Relaxed structures: AgPt3

In AgPt3, one Ag atom in 8 was replaced by Mn, Zn or Au. All runs used one cell of 32 atoms, in which the atoms and the lattice relaxed.

Mn substituting for Ag in AgPt3 (Pm-3m), 1 in 8, spin-polarized, relaxed in PBE (VASP):
{"group": "Pm-3m", "cell": {"a": 7.975}, "sites": [["Ag", "1b", 0.5, 0.5, 0.5], ["Ag", "3c", 0, 0.5, 0.5], ["Ag", "3d", 0, 0, 0.5], ["Mn", "1a", 0, 0, 0], ["Pt", "12i", 0, 0.2466, 0.2466], ["Pt", "12j", 0.2494, 0.2494, 0.5]]}

Zn substituting for Ag in AgPt3 (Pm-3m), 1 in 8, relaxed in PBE (VASP):
{"group": "Pm-3m", "cell": {"a": 7.975}, "sites": [["Ag", "1b", 0.5, 0.5, 0.5], ["Ag", "3c", 0, 0.5, 0.5], ["Ag", "3d", 0, 0, 0.5], ["Pt", "12i", 0, 0.2469, 0.2469], ["Pt", "12j", 0.2495, 0.2495, 0.5], ["Zn", "1a", 0, 0, 0]]}

Au substituting for Ag in AgPt3 (Pm-3m), 1 in 8, relaxed in PBE (VASP):
{"group": "Pm-3m", "cell": {"a": 7.995}, "sites": [["Ag", "1b", 0.5, 0.5, 0.5], ["Ag", "3c", 0, 0.5, 0.5], ["Ag", "3d", 0, 0, 0.5], ["Au", "1a", 0, 0, 0], ["Pt", "12i", 0, 0.2504, 0.2504], ["Pt", "12j", 0.2502, 0.2502, 0.5]]}
